Relaxed structures from a DFT study of As on Se's site in WSe2 (P63/mmc)

They can include metastable forms and reference structures, such as a clean host or a free molecule. Learned potentials proposed many of the starting structures, and made any amorphous part.

A periodic cell (AsSe35W18, charge -1), relaxed in r2SCAN+rVV10:
54
Lattice="9.9001 0 0 4.95 8.5737 0 0 0 13.1509" pbc="T T T"
Se 1.652 0.953 1.628
Se 4.954 0.953 1.628
Se 8.255 0.953 1.629
Se 3.302 3.809 1.628
Se 6.605 3.809 1.628
Se 9.904 3.808 1.629
Se 4.953 6.669 1.628
Se 8.253 6.667 1.627
Se 11.554 6.668 1.628
W 3.296 1.897 3.29
W 6.598 1.897 3.29
W 9.897 1.898 3.294
W 4.948 4.756 3.287
W 8.249 4.755 3.289
W 11.546 4.756 3.29
W 6.597 7.616 3.289
W 9.898 7.614 3.289
W 13.197 7.616 3.289
Se 4.954 6.667 4.95
Se 8.254 6.667 4.95
Se 1.653 0.951 4.956
Se 4.954 0.95 4.951
Se 8.255 0.952 4.957
Se 3.305 3.809 4.95
Se 6.604 3.809 4.95
Se 9.904 3.807 4.956
Se 11.554 6.668 4.951
As 9.899 1.901 8.142
Se 3.287 1.899 8.2
Se 6.61 1.9 8.198
Se 8.254 4.749 8.206
Se 11.541 4.749 8.201
Se 4.947 4.758 8.193
Se 6.593 7.626 8.206
Se 9.898 7.616 8.205
Se 13.204 7.627 8.199
W 1.642 0.962 9.859
W 4.957 0.957 9.86
W 8.272 0.964 9.857
W 3.31 3.814 9.855
W 6.596 3.813 9.856
W 9.906 3.797 9.86
W 4.953 6.66 9.857
W 8.254 6.67 9.862
W 11.558 6.67 9.86
Se 3.3 1.904 11.514
Se 6.6 1.904 11.515
Se 9.899 1.901 11.524
Se 4.946 4.756 11.52
Se 8.242 4.754 11.514
Se 11.553 4.757 11.514
Se 6.591 7.612 11.514
Se 9.9 7.617 11.516
Se 13.204 7.615 11.515

A periodic cell (AsSe35W18, charge +1), relaxed in r2SCAN+rVV10:
54
Lattice="9.9001 0 0 4.95 8.5737 0 0 0 13.1509" pbc="T T T"
Se 1.655 0.948 1.639
Se 8.253 0.949 1.64
Se 4.955 0.95 1.643
Se 3.303 3.807 1.644
Se 6.604 3.806 1.644
Se 9.904 3.808 1.64
Se 4.952 6.664 1.643
Se 8.256 6.663 1.642
Se 11.554 6.665 1.644
W 3.297 1.897 3.308
W 6.6 1.899 3.309
W 9.899 1.899 3.303
W 4.948 4.756 3.309
W 8.25 4.755 3.308
W 11.546 4.756 3.309
W 6.598 7.616 3.306
W 9.898 7.616 3.307
W 13.197 7.618 3.308
Se 1.648 0.953 4.964
Se 4.952 0.955 4.964
Se 8.259 0.958 4.966
Se 3.302 3.811 4.963
Se 6.603 3.812 4.963
Se 9.902 3.804 4.965
Se 4.952 6.672 4.961
Se 8.252 6.67 4.961
Se 11.552 6.67 4.963
Se 3.297 1.896 8.188
Se 6.598 1.897 8.187
As 9.906 1.897 8.195
Se 4.949 4.756 8.18
Se 8.246 4.754 8.193
Se 11.548 4.757 8.189
Se 6.6 7.61 8.194
Se 9.896 7.616 8.195
Se 13.199 7.617 8.185
W 1.646 0.952 9.832
W 4.954 0.961 9.845
W 8.273 0.961 9.827
W 3.312 3.814 9.833
W 6.592 3.81 9.838
W 9.902 3.807 9.833
W 4.949 6.662 9.836
W 8.257 6.668 9.846
W 11.559 6.67 9.841
Se 3.299 1.91 11.5
Se 6.6 1.906 11.499
Se 9.902 1.905 11.505
Se 4.944 4.761 11.5
Se 8.241 4.754 11.501
Se 11.556 4.761 11.496
Se 6.592 7.611 11.5
Se 9.899 7.618 11.502
Se 13.204 7.618 11.498

A periodic cell (AsSe35W18, atomic moments summing to 0.9 μB), relaxed in r2SCAN+rVV10:
54
Lattice="9.9001 0 0 4.95 8.5737 0 0 0 13.1509" pbc="T T T"
Se 1.654 0.95 1.639
Se 4.955 0.951 1.64
Se 8.255 0.951 1.639
Se 3.303 3.808 1.641
Se 6.605 3.807 1.64
Se 9.905 3.808 1.638
Se 4.954 6.666 1.641
Se 8.254 6.666 1.64
Se 11.555 6.666 1.64
W 3.296 1.897 3.302
W 6.599 1.897 3.303
W 9.897 1.899 3.301
W 4.947 4.755 3.301
W 8.249 4.754 3.301
W 11.545 4.755 3.302
W 6.597 7.615 3.301
W 9.897 7.614 3.301
W 13.197 7.615 3.302
Se 1.649 0.955 4.962
Se 4.954 0.953 4.959
Se 8.259 0.956 4.963
Se 3.303 3.811 4.958
Se 6.604 3.811 4.958
Se 9.903 3.806 4.963
Se 4.954 6.669 4.958
Se 8.254 6.669 4.958
Se 11.553 6.669 4.959
Se 3.29 1.898 8.192
Se 6.604 1.899 8.19
As 9.9 1.902 8.162
Se 4.947 4.756 8.185
Se 8.249 4.753 8.199
Se 11.544 4.751 8.195
Se 6.594 7.618 8.197
Se 9.898 7.616 8.199
Se 13.201 7.62 8.191
W 1.645 0.957 9.843
W 4.957 0.96 9.85
W 8.273 0.964 9.838
W 3.312 3.813 9.842
W 6.596 3.811 9.843
W 9.904 3.805 9.845
W 4.951 6.661 9.843
W 11.56 6.67 9.85
W 8.257 6.671 9.851
Se 3.298 1.904 11.502
Se 6.601 1.905 11.501
Se 9.9 1.902 11.509
Se 4.945 4.756 11.505
Se 8.24 4.756 11.502
Se 11.554 4.757 11.502
Se 6.591 7.612 11.502
Se 9.9 7.617 11.505
Se 13.206 7.617 11.502

A periodic cell (AsSe75W38, charge +1), relaxed in r2SCAN+rVV10:
114
Lattice="-11.5501 -8.5737 0 -13.2001 5.7158 0 -6.6001 0 -13.1509" pbc="T T T"
Se -16.5 -7.62 -11.513
Se -24.749 -4.762 -11.514
Se -21.448 -4.763 -11.512
Se -18.15 -4.762 -11.513
Se -14.851 -4.763 -11.512
Se -26.401 -1.904 -11.514
Se -23.1 -1.905 -11.515
Se -19.801 -1.906 -11.513
Se -16.501 -1.905 -11.514
Se -13.2 -1.904 -11.515
Se -9.899 -1.902 -11.513
Se -24.75 0.954 -11.515
Se -21.45 0.954 -11.514
Se -18.151 0.954 -11.515
Se -14.85 0.954 -11.515
Se -11.547 0.954 -11.513
Se -8.249 0.954 -11.513
Se -19.8 3.814 -11.512
Se -16.501 3.812 -11.514
W -14.85 -0.951 -9.85
W -13.199 1.906 -9.85
W -18.15 -6.667 -9.845
W -14.851 -6.668 -9.846
W -26.399 -3.81 -9.849
W -23.099 -3.81 -9.848
W -19.798 -3.81 -9.844
W -16.502 -3.809 -9.846
W -13.2 -3.809 -9.849
W -24.75 -0.951 -9.85
W -21.45 -0.951 -9.849
W -18.151 -0.951 -9.848
W -11.55 -0.951 -9.849
W -8.25 -0.948 -9.845
W -23.101 1.908 -9.85
W -19.801 1.908 -9.848
W -16.5 1.907 -9.85
W -9.897 1.906 -9.844
W -18.15 4.767 -9.845
Se -16.506 -7.619 -8.182
Se -21.452 -4.764 -8.186
Se -18.152 -4.768 -8.182
Se -14.852 -4.763 -8.187
Se -11.553 -4.764 -8.189
Se -26.402 -1.906 -8.188
Se -23.103 -1.906 -8.188
Se -19.803 -1.905 -8.187
Se -16.503 -1.905 -8.188
Se -13.203 -1.906 -8.188
Se -9.903 -1.905 -8.188
Se -21.454 0.953 -8.189
Se -18.152 0.953 -8.189
Se -14.852 0.952 -8.189
Se -11.553 0.952 -8.188
Se -8.246 0.956 -8.181
Se -19.802 3.811 -8.187
Se -16.502 3.81 -8.188
Se -13.202 3.809 -8.189
As -18.15 -6.671 -4.981
Se -14.852 -6.666 -4.966
Se -11.55 -6.664 -4.965
Se -23.11 -3.805 -4.966
Se -19.801 -3.815 -4.967
Se -16.497 -3.814 -4.966
Se -13.189 -3.804 -4.967
Se -9.895 -3.811 -4.966
Se -21.451 -0.956 -4.965
Se -18.147 -0.963 -4.963
Se -14.844 -0.953 -4.964
Se -8.246 -0.953 -4.967
Se -4.952 -0.955 -4.967
Se -11.542 -0.948 -4.963
Se -19.797 1.892 -4.967
Se -16.499 1.9 -4.963
Se -13.201 1.91 -4.964
Se -9.899 1.907 -4.966
Se -14.857 4.768 -4.963
W -13.202 -7.617 -3.305
W -21.464 -4.759 -3.312
W -18.151 -4.775 -3.316
W -14.838 -4.758 -3.312
W -11.547 -4.763 -3.305
W -8.251 -4.768 -3.305
W -23.104 -1.905 -3.305
W -19.805 -1.911 -3.306
W -16.494 -1.91 -3.305
W -13.194 -1.903 -3.304
W -9.898 -1.911 -3.305
W -6.601 -1.922 -3.312
W -18.15 0.939 -3.306
W -14.849 0.95 -3.304
W -11.555 0.955 -3.305
W -8.246 0.953 -3.316
W -4.96 0.953 -3.317
W -16.505 3.804 -3.305
W -13.211 3.814 -3.305
Se -14.854 -6.662 -1.649
Se -11.552 -6.666 -1.642
Se -23.106 -3.81 -1.642
Se -19.808 -3.818 -1.648
Se -16.495 -3.817 -1.649
Se -13.196 -3.809 -1.642
Se -9.896 -3.813 -1.64
Se -6.599 -3.818 -1.643
Se -21.452 -0.957 -1.643
Se -18.149 -0.962 -1.643
Se -14.846 -0.954 -1.642
Se -11.544 -0.95 -1.642
Se -8.244 -0.959 -1.647
Se -4.958 -0.96 -1.648
Se -16.503 1.9 -1.643
Se -13.202 1.909 -1.641
Se -9.902 1.911 -1.648
Se -6.602 1.902 -1.645
Se -14.858 4.766 -1.643

A periodic cell (AsSe75W38, atomic moments summing to 0.9 μB), relaxed in r2SCAN+rVV10:
114
Lattice="-11.5501 -8.5737 0 -13.2001 5.7158 0 -6.6001 0 -13.1509" pbc="T T T"
Se -16.501 -7.619 -11.519
Se -24.75 -4.762 -11.52
Se -21.449 -4.763 -11.519
Se -18.151 -4.762 -11.519
Se -14.851 -4.762 -11.519
Se -26.401 -1.904 -11.52
Se -23.1 -1.905 -11.52
Se -19.801 -1.905 -11.519
Se -16.501 -1.904 -11.52
Se -13.2 -1.903 -11.521
Se -9.9 -1.903 -11.519
Se -24.751 0.954 -11.52
Se -21.451 0.954 -11.52
Se -18.151 0.954 -11.52
Se -14.85 0.954 -11.52
Se -11.549 0.955 -11.519
Se -8.249 0.955 -11.519
Se -19.801 3.813 -11.518
Se -16.501 3.812 -11.52
W -18.15 -6.666 -9.851
W -14.851 -6.667 -9.853
W -26.4 -3.809 -9.854
W -23.099 -3.809 -9.854
W -19.799 -3.809 -9.852
W -16.501 -3.809 -9.853
W -13.2 -3.808 -9.855
W -24.75 -0.951 -9.855
W -21.45 -0.95 -9.854
W -18.15 -0.95 -9.854
W -14.85 -0.95 -9.855
W -11.55 -0.95 -9.854
W -8.25 -0.948 -9.852
W -23.1 1.908 -9.855
W -19.8 1.908 -9.854
W -16.5 1.908 -9.855
W -13.199 1.907 -9.855
W -9.898 1.907 -9.852
W -18.15 4.767 -9.853
Se -16.503 -7.619 -8.186
Se -21.451 -4.762 -8.19
Se -18.151 -4.765 -8.186
Se -14.851 -4.762 -8.19
Se -11.552 -4.762 -8.191
Se -26.401 -1.905 -8.191
Se -23.102 -1.905 -8.191
Se -19.801 -1.904 -8.19
Se -16.502 -1.904 -8.191
Se -13.202 -1.904 -8.191
Se -9.902 -1.904 -8.19
Se -21.452 0.954 -8.191
Se -18.151 0.954 -8.191
Se -14.851 0.953 -8.191
Se -11.551 0.953 -8.19
Se -8.248 0.955 -8.185
Se -19.801 3.812 -8.19
Se -16.501 3.812 -8.191
Se -13.201 3.811 -8.191
As -18.152 -6.669 -4.989
Se -14.859 -6.666 -4.962
Se -11.553 -6.664 -4.964
Se -23.109 -3.806 -4.964
Se -19.799 -3.818 -4.962
Se -16.503 -3.818 -4.962
Se -13.194 -3.805 -4.965
Se -9.896 -3.809 -4.964
Se -21.452 -0.956 -4.963
Se -18.149 -0.961 -4.961
Se -14.847 -0.954 -4.963
Se -11.544 -0.948 -4.961
Se -8.245 -0.948 -4.963
Se -4.956 -0.949 -4.963
Se -19.799 1.897 -4.964
Se -16.502 1.903 -4.962
Se -13.201 1.909 -4.963
Se -9.895 1.908 -4.962
Se -14.858 4.768 -4.961
W -13.203 -7.617 -3.3
W -21.463 -4.758 -3.304
W -18.153 -4.777 -3.305
W -14.842 -4.758 -3.305
W -11.548 -4.761 -3.301
W -8.251 -4.768 -3.301
W -23.106 -1.904 -3.301
W -19.805 -1.909 -3.3
W -16.497 -1.908 -3.3
W -13.196 -1.903 -3.301
W -9.899 -1.909 -3.3
W -6.602 -1.918 -3.305
W -18.151 0.943 -3.302
W -14.851 0.951 -3.301
W -11.554 0.956 -3.3
W -8.244 0.956 -3.305
W -4.964 0.956 -3.306
W -16.505 3.806 -3.3
W -13.209 3.814 -3.301
Se -14.853 -6.662 -1.641
Se -11.553 -6.665 -1.638
Se -23.108 -3.808 -1.637
Se -19.808 -3.815 -1.64
Se -16.495 -3.814 -1.641
Se -13.196 -3.807 -1.638
Se -9.897 -3.811 -1.636
Se -6.6 -3.817 -1.638
Se -21.453 -0.956 -1.638
Se -18.15 -0.959 -1.638
Se -14.847 -0.953 -1.638
Se -8.245 -0.957 -1.64
Se -4.958 -0.958 -1.64
Se -11.545 -0.949 -1.638
Se -16.503 1.902 -1.639
Se -13.203 1.91 -1.638
Se -9.903 1.912 -1.64
Se -6.603 1.904 -1.634
Se -14.857 4.766 -1.638

A periodic cell (AsSe75W38, charge -1), relaxed in r2SCAN+rVV10:
114
Lattice="-11.5501 -8.5737 0 -13.2001 5.7158 0 -6.6001 0 -13.1509" pbc="T T T"
Se -16.502 -7.622 -11.524
Se -24.751 -4.764 -11.525
Se -21.45 -4.765 -11.524
Se -18.151 -4.766 -11.524
Se -14.852 -4.764 -11.524
Se -26.401 -1.906 -11.524
Se -23.101 -1.907 -11.524
Se -19.801 -1.907 -11.524
Se -16.501 -1.907 -11.524
Se -13.201 -1.906 -11.525
Se -9.901 -1.906 -11.524
Se -24.751 0.952 -11.524
Se -21.451 0.952 -11.524
Se -18.151 0.952 -11.525
Se -14.851 0.952 -11.524
Se -11.55 0.952 -11.524
Se -8.25 0.952 -11.524
Se -19.801 3.81 -11.524
Se -16.501 3.809 -11.525
W -18.15 -6.668 -9.854
W -14.851 -6.669 -9.858
W -26.4 -3.811 -9.859
W -23.099 -3.811 -9.859
W -19.799 -3.811 -9.858
W -16.501 -3.811 -9.858
W -13.2 -3.811 -9.859
W -24.75 -0.953 -9.859
W -21.45 -0.953 -9.858
W -18.15 -0.953 -9.858
W -14.851 -0.953 -9.859
W -11.55 -0.953 -9.858
W -8.25 -0.951 -9.858
W -23.1 1.906 -9.858
W -19.8 1.906 -9.859
W -16.5 1.905 -9.859
W -13.2 1.905 -9.859
W -9.899 1.904 -9.858
W -18.15 4.764 -9.858
Se -16.501 -7.622 -8.188
Se -21.45 -4.764 -8.192
Se -18.151 -4.765 -8.188
Se -14.851 -4.764 -8.192
Se -11.551 -4.764 -8.193
Se -26.401 -1.906 -8.193
Se -23.101 -1.907 -8.193
Se -19.8 -1.907 -8.192
Se -16.501 -1.907 -8.192
Se -13.201 -1.906 -8.193
Se -9.9 -1.906 -8.192
Se -21.45 0.952 -8.193
Se -18.151 0.952 -8.193
Se -14.851 0.952 -8.193
Se -11.55 0.952 -8.192
Se -8.25 0.952 -8.188
Se -19.8 3.81 -8.192
Se -16.501 3.81 -8.193
Se -13.2 3.81 -8.193
As -18.152 -6.668 -4.998
Se -14.866 -6.667 -4.953
Se -11.556 -6.666 -4.957
Se -23.104 -3.809 -4.956
Se -19.795 -3.823 -4.953
Se -16.508 -3.823 -4.952
Se -13.199 -3.808 -4.957
Se -9.896 -3.807 -4.957
Se -21.451 -0.958 -4.956
Se -18.151 -0.961 -4.954
Se -14.85 -0.955 -4.956
Se -11.544 -0.948 -4.954
Se -8.243 -0.94 -4.953
Se -4.959 -0.941 -4.953
Se -19.8 1.903 -4.956
Se -16.504 1.906 -4.956
Se -13.199 1.908 -4.956
Se -9.887 1.907 -4.952
Se -14.858 4.767 -4.954
W -13.203 -7.619 -3.29
W -21.459 -4.76 -3.291
W -18.152 -4.779 -3.287
W -14.845 -4.759 -3.291
W -11.548 -4.761 -3.293
W -8.251 -4.768 -3.292
W -23.106 -1.904 -3.292
W -19.803 -1.909 -3.289
W -16.498 -1.907 -3.289
W -13.197 -1.904 -3.292
W -9.899 -1.906 -3.289
W -6.602 -1.913 -3.291
W -18.152 0.947 -3.292
W -14.852 0.952 -3.293
W -11.552 0.955 -3.289
W -8.238 0.96 -3.288
W -4.965 0.959 -3.288
W -16.505 3.808 -3.289
W -13.206 3.813 -3.292
Se -14.851 -6.661 -1.627
Se -11.552 -6.664 -1.628
Se -23.106 -3.808 -1.626
Se -19.806 -3.813 -1.626
Se -16.495 -3.812 -1.627
Se -13.196 -3.807 -1.627
Se -9.897 -3.81 -1.627
Se -6.6 -3.815 -1.627
Se -21.453 -0.955 -1.628
Se -18.15 -0.957 -1.627
Se -14.847 -0.952 -1.628
Se -8.246 -0.955 -1.626
Se -4.956 -0.956 -1.626
Se -11.546 -0.949 -1.627
Se -16.502 1.903 -1.628
Se -13.202 1.908 -1.628
Se -9.902 1.912 -1.626
Se -6.601 1.905 -1.616
Se -14.856 4.766 -1.627

A periodic cell (AsSe35W18, charge +1), relaxed in HSE06:
54
Lattice="9.9001 0 0 4.95 8.5737 0 0 0 13.1509" pbc="T T T"
Se 1.655 0.948 1.661
Se 8.253 0.949 1.661
Se 4.955 0.951 1.663
Se 3.303 3.807 1.664
Se 6.604 3.805 1.663
Se 9.905 3.808 1.66
Se 4.953 6.664 1.664
Se 8.254 6.664 1.663
Se 11.554 6.665 1.664
W 3.295 1.896 3.315
W 6.599 1.897 3.316
W 9.897 1.899 3.309
W 4.947 4.754 3.315
W 8.249 4.753 3.314
W 11.544 4.755 3.316
W 6.596 7.616 3.314
W 9.896 7.615 3.313
W 13.196 7.616 3.315
Se 1.646 0.957 4.96
Se 4.953 0.954 4.958
Se 8.261 0.958 4.962
Se 3.302 3.811 4.957
Se 6.604 3.811 4.958
Se 9.902 3.803 4.961
Se 4.953 6.671 4.957
Se 8.253 6.67 4.957
Se 11.553 6.67 4.958
Se 3.295 1.898 8.193
Se 6.599 1.898 8.19
As 9.902 1.901 8.186
Se 4.949 4.756 8.185
Se 8.245 4.756 8.198
Se 11.548 4.753 8.195
Se 6.597 7.611 8.196
Se 9.898 7.616 8.201
Se 13.199 7.615 8.19
W 1.648 0.953 9.828
W 4.956 0.964 9.838
W 8.273 0.961 9.822
W 3.315 3.814 9.829
W 6.596 3.809 9.83
W 9.902 3.811 9.83
W 4.95 6.662 9.829
W 8.258 6.671 9.839
W 11.562 6.668 9.837
Se 3.298 1.907 11.479
Se 6.601 1.908 11.478
Se 9.901 1.904 11.486
Se 4.946 4.759 11.481
Se 8.238 4.757 11.48
Se 11.556 4.758 11.478
Se 6.591 7.611 11.48
Se 9.9 7.619 11.481
Se 13.207 7.617 11.479

A periodic cell (AsSe35W18, net moment 1 μB), relaxed in HSE06:
54
Lattice="9.9001 0 0 4.95 8.5737 0 0 0 13.1509" pbc="T T T"
Se 1.653 0.95 1.648
Se 8.254 0.95 1.649
Se 4.954 0.951 1.649
Se 6.604 3.806 1.649
Se 9.904 3.807 1.648
Se 4.953 6.665 1.65
Se 8.253 6.665 1.649
Se 11.554 6.665 1.65
Se 3.302 3.807 1.65
W 3.297 1.897 3.302
W 6.6 1.897 3.302
W 9.898 1.899 3.3
W 4.948 4.756 3.301
W 8.25 4.755 3.301
W 11.546 4.756 3.302
W 6.598 7.616 3.301
W 9.898 7.615 3.3
W 13.197 7.616 3.302
Se 4.952 0.952 4.95
Se 3.302 3.81 4.949
Se 6.603 3.81 4.949
Se 4.952 6.668 4.949
Se 8.253 6.668 4.948
Se 11.552 6.669 4.949
Se 1.648 0.954 4.953
Se 8.258 0.955 4.954
Se 9.902 3.805 4.953
Se 3.291 1.899 8.202
Se 6.604 1.899 8.2
As 9.901 1.902 8.172
Se 4.947 4.757 8.195
Se 8.25 4.753 8.208
Se 11.545 4.752 8.204
Se 6.595 7.619 8.207
Se 9.899 7.616 8.208
Se 13.202 7.621 8.2
W 1.645 0.957 9.843
W 4.956 0.959 9.85
W 8.273 0.963 9.838
W 3.311 3.812 9.842
W 6.595 3.81 9.843
W 9.903 3.805 9.845
W 4.951 6.66 9.843
W 11.559 6.669 9.85
W 8.256 6.671 9.851
Se 3.299 1.905 11.492
Se 6.602 1.906 11.492
Se 9.901 1.903 11.5
Se 4.946 4.757 11.496
Se 8.241 4.757 11.493
Se 11.555 4.758 11.492
Se 6.592 7.613 11.492
Se 9.901 7.618 11.495
Se 13.207 7.617 11.492

A periodic cell (AsSe35W18, charge -1), relaxed in HSE06:
54
Lattice="9.9001 0 0 4.95 8.5737 0 0 0 13.1509" pbc="T T T"
Se 1.651 0.953 1.638
Se 4.953 0.952 1.637
Se 8.254 0.953 1.638
Se 3.301 3.808 1.637
Se 6.604 3.808 1.637
Se 9.903 3.807 1.638
Se 4.952 6.668 1.637
Se 8.252 6.666 1.637
Se 11.553 6.667 1.637
W 3.297 1.898 3.29
W 6.599 1.898 3.29
W 9.898 1.899 3.294
W 4.948 4.757 3.287
W 8.25 4.756 3.289
W 11.547 4.756 3.29
W 6.598 7.616 3.289
W 9.898 7.614 3.288
W 13.198 7.616 3.289
Se 4.953 0.95 4.942
Se 1.652 0.95 4.947
Se 8.254 0.951 4.948
Se 3.304 3.808 4.941
Se 6.603 3.809 4.941
Se 9.903 3.807 4.947
Se 4.953 6.666 4.94
Se 8.253 6.666 4.941
Se 11.553 6.667 4.942
Se 3.288 1.899 8.209
Se 6.611 1.901 8.208
As 9.9 1.902 8.151
Se 8.255 4.75 8.216
Se 4.948 4.758 8.202
Se 11.542 4.75 8.21
Se 6.594 7.626 8.215
Se 9.899 7.617 8.215
Se 13.205 7.628 8.209
W 1.641 0.962 9.859
W 4.956 0.956 9.86
W 8.271 0.963 9.857
W 3.31 3.813 9.855
W 6.595 3.813 9.856
W 9.905 3.796 9.86
W 4.952 6.66 9.857
W 8.253 6.669 9.862
W 11.557 6.67 9.86
Se 3.301 1.904 11.505
Se 6.601 1.905 11.506
Se 9.9 1.902 11.515
Se 4.947 4.757 11.511
Se 8.243 4.755 11.505
Se 11.554 4.758 11.504
Se 6.592 7.613 11.505
Se 9.901 7.618 11.506
Se 13.205 7.616 11.506

A periodic cell (AsSe35W18, charge +1), relaxed in DD-RSH-CAM:
54
Lattice="9.9001 0 0 4.95 8.5737 0 0 0 13.1509" pbc="T T T"
Se 1.656 0.948 1.657
Se 8.254 0.949 1.657
Se 4.955 0.951 1.66
Se 3.303 3.807 1.661
Se 6.605 3.805 1.66
Se 9.905 3.809 1.656
Se 4.954 6.664 1.66
Se 8.255 6.664 1.659
Se 11.555 6.665 1.66
W 3.295 1.896 3.316
W 6.599 1.897 3.316
W 9.897 1.899 3.309
W 4.946 4.754 3.315
W 8.249 4.753 3.314
W 11.544 4.755 3.316
W 6.596 7.616 3.314
W 9.896 7.615 3.314
W 13.196 7.616 3.316
Se 1.646 0.957 4.964
Se 4.953 0.955 4.962
Se 8.262 0.959 4.966
Se 3.302 3.811 4.961
Se 6.605 3.811 4.962
Se 9.903 3.803 4.965
Se 4.953 6.671 4.961
Se 8.253 6.67 4.961
Se 11.553 6.671 4.962
Se 3.295 1.898 8.188
Se 6.598 1.898 8.186
As 9.902 1.9 8.179
Se 4.948 4.756 8.181
Se 8.245 4.756 8.194
Se 11.547 4.753 8.191
Se 6.597 7.611 8.192
Se 9.898 7.615 8.196
Se 13.198 7.614 8.185
W 1.649 0.952 9.828
W 4.956 0.964 9.837
W 8.271 0.96 9.822
W 3.314 3.814 9.828
W 6.596 3.81 9.83
W 9.902 3.812 9.83
W 4.951 6.662 9.829
W 8.258 6.671 9.839
W 11.562 6.668 9.837
Se 3.298 1.908 11.483
Se 6.601 1.908 11.482
Se 9.9 1.904 11.487
Se 4.946 4.759 11.485
Se 8.238 4.757 11.485
Se 11.556 4.758 11.482
Se 6.59 7.611 11.485
Se 9.9 7.619 11.485
Se 13.206 7.617 11.483

A periodic cell (AsSe35W18, net moment 1 μB), relaxed in DD-RSH-CAM:
54
Lattice="9.9001 0 0 4.95 8.5737 0 0 0 13.1509" pbc="T T T"
Se 1.653 0.95 1.646
Se 4.954 0.951 1.647
Se 8.254 0.95 1.646
Se 3.303 3.808 1.647
Se 6.604 3.807 1.647
Se 9.904 3.809 1.645
Se 4.953 6.666 1.647
Se 8.253 6.666 1.646
Se 11.554 6.666 1.647
W 3.297 1.898 3.303
W 6.599 1.898 3.303
W 9.898 1.899 3.302
W 4.948 4.756 3.302
W 8.249 4.755 3.302
W 11.546 4.756 3.303
W 6.598 7.615 3.302
W 9.898 7.615 3.302
W 13.198 7.616 3.303
Se 1.649 0.954 4.958
Se 4.953 0.952 4.956
Se 8.258 0.954 4.959
Se 3.303 3.809 4.955
Se 6.604 3.809 4.955
Se 9.903 3.806 4.958
Se 4.953 6.668 4.955
Se 8.253 6.668 4.955
Se 11.553 6.668 4.956
Se 3.291 1.899 8.195
Se 6.604 1.9 8.193
As 9.9 1.902 8.166
Se 4.948 4.757 8.19
Se 8.249 4.754 8.201
Se 11.545 4.752 8.198
Se 6.595 7.618 8.2
Se 9.899 7.616 8.202
Se 13.201 7.62 8.194
W 1.646 0.955 9.843
W 4.956 0.96 9.848
W 8.271 0.962 9.839
W 3.311 3.813 9.841
W 6.596 3.811 9.842
W 9.902 3.805 9.845
W 4.951 6.662 9.842
W 8.256 6.671 9.85
W 11.56 6.668 9.848
Se 3.3 1.905 11.495
Se 6.601 1.906 11.495
Se 9.901 1.902 11.502
Se 4.947 4.757 11.497
Se 8.239 4.756 11.496
Se 11.556 4.757 11.495
Se 6.592 7.611 11.496
Se 9.9 7.618 11.497
Se 13.206 7.615 11.496

A periodic cell (AsSe35W18, charge -1), relaxed in DD-RSH-CAM:
54
Lattice="9.9001 0 0 4.95 8.5737 0 0 0 13.1509" pbc="T T T"
Se 1.651 0.953 1.637
Se 4.953 0.952 1.637
Se 8.255 0.953 1.638
Se 3.301 3.809 1.637
Se 6.604 3.808 1.637
Se 9.903 3.807 1.638
Se 4.952 6.668 1.637
Se 8.252 6.666 1.637
Se 11.553 6.667 1.637
W 3.297 1.898 3.29
W 6.599 1.898 3.29
W 9.898 1.899 3.294
W 4.949 4.757 3.287
W 8.25 4.756 3.289
W 11.547 4.757 3.29
W 6.599 7.616 3.289
W 9.899 7.615 3.288
W 13.198 7.616 3.289
Se 4.953 0.95 4.942
Se 1.652 0.95 4.947
Se 8.254 0.951 4.948
Se 3.304 3.808 4.941
Se 6.603 3.809 4.941
Se 9.903 3.807 4.947
Se 4.953 6.666 4.941
Se 8.253 6.667 4.941
Se 11.553 6.667 4.942
Se 3.287 1.899 8.209
Se 6.611 1.9 8.207
As 9.9 1.901 8.151
Se 8.255 4.75 8.216
Se 11.542 4.75 8.21
Se 4.948 4.758 8.202
Se 6.594 7.626 8.215
Se 9.899 7.617 8.215
Se 13.205 7.628 8.209
W 1.641 0.962 9.859
W 4.956 0.956 9.86
W 8.271 0.963 9.857
W 3.309 3.813 9.855
W 6.595 3.813 9.856
W 9.905 3.796 9.86
W 4.952 6.659 9.857
W 8.253 6.669 9.862
W 11.557 6.67 9.86
Se 3.301 1.904 11.505
Se 6.601 1.905 11.506
Se 9.9 1.901 11.515
Se 4.946 4.756 11.511
Se 8.243 4.754 11.505
Se 11.554 4.758 11.504
Se 6.592 7.613 11.505
Se 9.901 7.617 11.507
Se 13.204 7.616 11.506
